TaNbCu2Si4 (P4mm)

This crystal was modelled from TiNbCu2Si4 (P4mm) by replacing Ti by Ta.

The DFT code relaxed the cell in r2SCAN, with the DFT code's soft PAW datasets, plane waves to 500 eV, Gaussian smearing of 0.1 eV. A copy was also relaxed with PBEsol and the machine-learned potential PET-OMAD-S.

Computing times, on virtual CPUs of a shared AMD EPYC server
Method | k-points | One run
r2SCAN | 11×11×5 | 51 s on 1 CPU
PBEsol | 11×11×5 | 44 s on 1 CPU
r2SCAN+SOC | 11×11×5 | 2.3 min on 1 CPU
HSE06 | 9×9×4 | 80 s on 4 CPUs
PET-OMAD-S | n/a | under 1 s on 1 CPU
One run is the wall time to compute the 8-atom cell from scratch, at fixed geometry with those k-points, plus any analysis of its bands, orbitals and charges, which differs between methods.

The resistivity is only the part that phonons cause in a perfect, ordered crystal, by the Boltzmann equation with harmonic phonons and no thermal expansion. In tests, half of 74 compounds measured 1.1 to 2 times r2SCAN's value, or 1.2 to 2.1 times PBEsol's, in part from their defects. A quarter measured more, carbides often several times as much, and a few about a third less than was computed. Spin-orbit coupling is left out, and can matter with Ta: in tests with Ta, W, Re, Ir and Pt, leaving it out put the resistivity 4 to 36% low. The mean over directions is the inverse of the mean conductivity, and is near a polycrystal's value.

The crystal is tetragonal (P4mm). Its primitive cell in POSCAR format:
TaNbCu2Si4
1.0
3.574 0 0
0 3.574 0
0 0 8.715
Si Ta Cu Nb
4 1 2 1
Direct
0 0 0.5476
0.5 0.5 0.9143
0.5 0 0.2301
0 0.5 0.2301
0 0 0.0041
0.5 0 0.7315
0 0.5 0.7315
0.5 0.5 0.4566

Method | Formation energy (eV/atom) | Volume per atom (Å³) | Resistivity from phonons at 300 K (mean over directions), in μΩ cm | Bulk modulus (GPa)
r2SCAN | −0.408 | 13.91 | 30.1 | n/a
PBEsol | −0.480 | 13.74 | 28.5 | 181
PET-OMAD-S | −0.473 | 13.78 | n/a | 162

It has no band gap in r2SCAN, and the states at the Fermi level are mainly Nb d and Ta d. It has none in HSE06 either.

At 0 K, r2SCAN finds no imaginary vibration in a supercell of 256 atoms.